Crystal record: VNi5Cu2 (I4/mmm)

The starting structure is a calculated one from the Alexandria database (agm005900259).

Structure relaxed by r2SCAN in the program VASP. Also run on that structure: the hybrid HSE06 (VASP) and OFR2 (VASP). Relaxed separately: the machine-learned potential MACE-MPA-0.

Computing times, on virtual CPUs of a shared AMD EPYC server
Method | k-points | One run
r2SCAN (VASP) | 10×10×10 | not given
r2SCAN (GPAW) | 10×10×10 | 26 min on 8 CPUs
OFR2 (VASP) | 10×10×10 | not given
LAK (VASP) | 10×10×10 | not given
HSE06 (VASP) | 8×8×8 | not given
MACE-MPA-0 | n/a | under 1 s on 1 CPU
One run is the wall time to compute the 8-atom cell from scratch, at fixed geometry with those k-points, plus any analysis of its bands, orbitals and charges, which differs between methods. HSE06 (VASP) takes its exact exchange from every second k-point along each axis.

The properties listed below are for a state with no moment on Ni. HSE06 tends to make a metal's bands too wide and its moments too large, so a GGA is often nearer to measurement. OFR2 is an orbital-free form of r2SCAN, made for metals, which takes the density's Laplacian in place of the kinetic energy density. The density of states is a broadened average over interpolated bands, and can be 20% or more from the value at the Fermi level itself.

data_VNi5Cu2
_symmetry_space_group_name_H-M 'I4/mmm'
_symmetry_Int_Tables_number 139
_cell_length_a 3.556
_cell_length_b 3.556
_cell_length_c 13.795
_cell_angle_alpha 90
_cell_angle_beta 90
_cell_angle_gamma 90
loop_
_atom_site_label
_atom_site_fract_x
_atom_site_fract_y
_atom_site_fract_z
V1 0 0 0
Ni1 0 0 0.5
Ni2 0 0.5 0.1223
Cu1 0 0 0.2515

Formation energy (eV/atom): r2SCAN gives −0.096, MACE-MPA-0 gives −0.131
Volume per atom (Å³): r2SCAN gives 10.90, MACE-MPA-0 gives 11.39
Bulk modulus (GPa): MACE-MPA-0 gives 182
Density of states at E_F (states/eV per atom): r2SCAN gives 0.67, HSE06 gives 0.30, OFR2 gives 0.74

It has no band gap in r2SCAN, and the states at the Fermi level are mainly Ni d. It has none in HSE06 either.

At 0 K, MACE-MPA-0 finds no imaginary vibration in a supercell of 32 atoms.